Trigonal Al8P6SbAs from first principles

This crystal was modelled from Al4P3As (R3m; itself made from AlP by substitution) by replacing 50% of the As by Sb in an ordered pattern. Its cell repeats the parent's along one axis only, so it is a superlattice, whose gap and energy can be far from those of a well-mixed alloy.

How was it computed?
VASP relaxed the cell in PBEsol, with PBE PAW potentials (Al, P, As, Sb), a 370 eV cutoff, Gaussian smearing of 0.02 eV. That geometry also served for the hybrid r2SCANh (VASP). A copy was also relaxed with the machine-learned potential PET-OMAD-S.

Computing times, on virtual CPUs of a shared server
Method | k-points | One run
PBEsol (VASP) | 4×4×4 | 3 min on 1 CPU
r2SCANh (VASP) | 2×2×2 | 11 min on 1 CPU
PET-OMAD-S | n/a | under 1 s on 1 CPU
One run is the wall time to compute the 16-atom cell from scratch, at fixed geometry with those k-points, plus any analysis of its bands, orbitals and charges, which differs between methods.

The formation energy's elemental references include orthorhombic P.

Where are the atoms?
The crystal is trigonal (R3m). Its primitive cell in extended XYZ format, in Å:
16
Lattice="-1.9753 3.4214 0 1.9753 3.4214 0 0 -2.2809 -25.7393" pbc="T T T"
Al 0 0 -0.187
Al 0 2.281 -12.796
Al 0 4.562 -15.903
Al 0 2.281 -3.29
Al 0 4.562 -6.393
Al 0 0 -18.997
Al 0 2.281 -22.827
Al 0 0 -9.691
P 0 4.562 -13.541
P 0 2.281 -0.919
P 0 4.562 -4.026
P 0 0 -16.646
P 0 4.562 -23.55
P 0 2.281 -10.431
Sb 0 2.281 -20.172
As 0 0 -7.24

What is known of its stability?
At 0 K, PET-OMAD-S finds no imaginary vibration in a supercell of 64 atoms.

What does the calculation predict?
Property | Method and value
Band gap (eV) | PBEsol gives 0.00, r2SCANh gives 0.50
Formation energy (eV/atom) | PBEsol gives −0.435, PET-OMAD-S gives −0.467
Volume per atom (Å³) | PBEsol gives 21.74, PET-OMAD-S gives 21.67
Bulk modulus (GPa) | PET-OMAD-S gives 76

It has no band gap in PBEsol. mBJ in the program VASP has no result, as it failed a test of convergence.